Relaxed structures: ScZr2InN

One point defect at a time was put into ScZr2InN: Zr vacancy; Sc-on-Zr antisite; O interstitial. The perfect cell has 30 atoms. Its lattice was held, and the atoms relaxed.

ScZr2InN (P4/mmm), relaxed in r2SCAN+rVV10:
{"group": "P4/mmm", "cell": {"a": 4.491, "c": 4.442}, "sites": [["In", "1c", 0.5, 0.5, 0], ["N", "1b", 0, 0, 0.5], ["Sc", "1a", 0, 0, 0], ["Zr", "2e", 0, 0.5, 0.5]]}

A neutral Zr vacancy in ScZr2InN (P4/mmm), 30-atom cell, relaxed in r2SCAN:
{"group": "C2/m", "cell": {"a": 12.67, "b": 9.003, "c": 9.987, "beta": 107.93}, "sites": [["In", "4i", 0.0813, 0.5, 0.3305], ["In", "4i", 0.0852, 0, 0.337], ["In", "4i", 0.2434, 0.5, 0.0001], ["N", "4g", 0, 0.2496, 0], ["N", "8j", 0.168, 0.2505, 0.6709], ["Sc", "4f", 0.25, 0.25, 0.5], ["Sc", "8j", 0.0833, 0.2326, 0.8376], ["Zr", "2b", 0, 0.5, 0], ["Zr", "4h", 0, 0.2359, 0.5], ["Zr", "4i", 0.1596, 0.5, 0.6639], ["Zr", "4i", 0.1774, 0, 0.6712], ["Zr", "8j", 0.1637, 0.2329, 0.1628]]}

A neutral Zr vacancy in ScZr2InN (P4/mmm), 30-atom cell, relaxed in PBEsol:
{"group": "C2/m", "cell": {"a": 12.558, "b": 8.923, "c": 9.899, "beta": 107.93}, "sites": [["In", "4i", 0.0817, 0.5, 0.33], ["In", "4i", 0.0845, 0, 0.3364], ["In", "4i", 0.2439, 0.5, 0.0003], ["N", "4g", 0, 0.2481, 0], ["N", "8j", 0.1677, 0.2502, 0.6703], ["Sc", "4f", 0.25, 0.25, 0.5], ["Sc", "8j", 0.0832, 0.2345, 0.8374], ["Zr", "2b", 0, 0.5, 0], ["Zr", "4h", 0, 0.2407, 0.5], ["Zr", "4i", 0.1617, 0.5, 0.6653], ["Zr", "4i", 0.1748, 0, 0.6701], ["Zr", "8j", 0.1638, 0.2346, 0.1629]]}

A neutral Zr vacancy in ScZr2InN (P4/mmm), 30-atom cell, relaxed in r2SCAN+rVV10:
{"group": "C2/m", "cell": {"a": 12.634, "b": 8.982, "c": 9.955, "beta": 107.87}, "sites": [["In", "4i", 0.0812, 0.5, 0.3303], ["In", "4i", 0.0852, 0, 0.337], ["In", "4i", 0.2433, 0.5, 0], ["N", "4g", 0, 0.249, 0], ["N", "8j", 0.1679, 0.2505, 0.6708], ["Sc", "4f", 0.25, 0.25, 0.5], ["Sc", "8j", 0.0833, 0.2324, 0.8375], ["Zr", "2b", 0, 0.5, 0], ["Zr", "4h", 0, 0.2361, 0.5], ["Zr", "4i", 0.1594, 0.5, 0.6637], ["Zr", "4i", 0.1775, 0, 0.6712], ["Zr", "8j", 0.1637, 0.2326, 0.1629]]}

A neutral Sc-on-Zr antisite in ScZr2InN (P4/mmm), 30-atom cell, relaxed in r2SCAN:
{"group": "C2/m", "cell": {"a": 12.67, "b": 9.003, "c": 9.987, "beta": 107.93}, "sites": [["In", "4i", 0.0825, 0, 0.3331], ["In", "4i", 0.0839, 0.5, 0.3326], ["In", "4i", 0.2499, 0, 0.9986], ["N", "4g", 0, 0.2431, 0], ["N", "8j", 0.1668, 0.2501, 0.667], ["Sc", "2a", 0, 0, 0], ["Sc", "4f", 0.25, 0.25, 0.5], ["Sc", "8j", 0.0829, 0.2504, 0.8333], ["Zr", "2b", 0, 0.5, 0], ["Zr", "4h", 0, 0.2579, 0.5], ["Zr", "4i", 0.1613, 0, 0.6618], ["Zr", "4i", 0.1721, 0.5, 0.6708], ["Zr", "8j", 0.1663, 0.2523, 0.1662]]}

A neutral Sc-on-Zr antisite in ScZr2InN (P4/mmm), 30-atom cell, relaxed in PBEsol:
{"group": "C2/m", "cell": {"a": 12.558, "b": 8.923, "c": 9.899, "beta": 107.93}, "sites": [["In", "4i", 0.0827, 0, 0.3333], ["In", "4i", 0.0834, 0.5, 0.3327], ["In", "4i", 0.2498, 0.5, 0.0009], ["N", "4g", 0, 0.2443, 0], ["N", "8j", 0.1668, 0.2501, 0.6669], ["Sc", "2a", 0, 0, 0], ["Sc", "4f", 0.25, 0.25, 0.5], ["Sc", "8j", 0.0832, 0.25, 0.8335], ["Zr", "2b", 0, 0.5, 0], ["Zr", "4h", 0, 0.2527, 0.5], ["Zr", "4i", 0.165, 0, 0.6651], ["Zr", "4i", 0.169, 0.5, 0.6682], ["Zr", "8j", 0.1664, 0.2498, 0.1663]]}

A neutral Sc-on-Zr antisite in ScZr2InN (P4/mmm), 30-atom cell, relaxed in r2SCAN+rVV10:
{"group": "C2/m", "cell": {"a": 12.634, "b": 8.982, "c": 9.955, "beta": 107.87}, "sites": [["In", "4i", 0.0826, 0, 0.333], ["In", "4i", 0.0838, 0.5, 0.3326], ["In", "4i", 0.2499, 0, 0.9987], ["N", "4g", 0, 0.2432, 0], ["N", "8j", 0.1668, 0.2502, 0.667], ["Sc", "2a", 0, 0, 0], ["Sc", "4f", 0.25, 0.25, 0.5], ["Sc", "8j", 0.083, 0.2503, 0.8334], ["Zr", "2b", 0, 0.5, 0], ["Zr", "4h", 0, 0.2569, 0.5], ["Zr", "4i", 0.1621, 0, 0.6624], ["Zr", "4i", 0.1714, 0.5, 0.6703], ["Zr", "8j", 0.1663, 0.2519, 0.1662]]}

A neutral O interstitial in ScZr2InN (P4/mmm), 30-atom cell, relaxed in r2SCAN:
31
Lattice="-4.5014 4.5014 -4.4577 4.5014 4.5014 4.4577 4.5014 0 -8.9154" pbc="T T T"
N 0.092 4.494 -11.078
In 2.307 2.256 -8.836
Sc 4.54 4.448 -8.843
Sc 0.073 4.467 -8.844
In 2.35 6.721 -8.831
Zr 0.133 6.761 -6.668
Zr 0.002 2.227 -6.593
Zr 4.513 2.259 -6.562
N 0.053 4.494 -6.609
Zr 2.308 4.487 -6.584
N 4.575 4.495 -6.614
Zr -2.178 4.599 -6.551
Zr 4.645 6.728 -6.636
Zr 6.84 4.405 -6.515
In 2.296 2.219 -4.398
Sc -4.32 4.547 -4.378
Sc -0.037 4.547 -4.393
Sc 4.574 4.514 -4.386
O -2.178 4.655 -4.386
In 2.34 6.757 -4.393
Zr 2.308 4.405 -2.257
Zr -0.057 2.249 -2.205
N 0.056 4.503 -2.173
N 4.573 4.495 -2.157
Zr 6.84 4.487 -2.188
Zr -2.178 4.599 -2.221
Zr 0.203 6.751 -2.109
In 2.323 2.509 0.072
Sc 4.608 4.448 0.072
In 2.323 6.514 0.072
N 4.59 4.503 2.317

A neutral O interstitial in ScZr2InN (P4/mmm), 30-atom cell, relaxed in r2SCAN+rVV10:
31
Lattice="-4.4912 4.4912 -4.4424 4.4912 4.4912 4.4424 4.4912 0 -8.8848" pbc="T T T"
N 0.091 4.484 -11.039
In 2.303 2.252 -8.806
Sc 4.532 4.438 -8.813
Sc 0.072 4.457 -8.813
In 2.345 6.706 -8.801
Zr 0.007 2.223 -6.57
N 0.054 4.484 -6.587
Zr 2.304 4.477 -6.561
N 4.565 4.485 -6.592
Zr 0.129 6.745 -6.647
Zr 4.629 6.714 -6.614
Zr 4.507 2.254 -6.537
Zr 6.824 4.401 -6.492
Zr -2.174 4.582 -6.532
In 2.292 2.215 -4.383
Sc -4.311 4.537 -4.363
Sc -0.036 4.537 -4.378
Sc 4.564 4.505 -4.371
O -2.173 4.638 -4.371
In 2.333 6.743 -4.378
Zr -0.049 2.244 -2.198
Zr 2.303 4.401 -2.249
N 0.057 4.493 -2.165
Zr 6.823 4.477 -2.18
Zr -2.172 4.582 -2.209
N 4.562 4.485 -2.149
Zr 0.194 6.735 -2.101
In 2.318 2.499 0.072
Sc 4.596 4.438 0.072
In 2.318 6.502 0.072
N 4.579 4.493 2.309
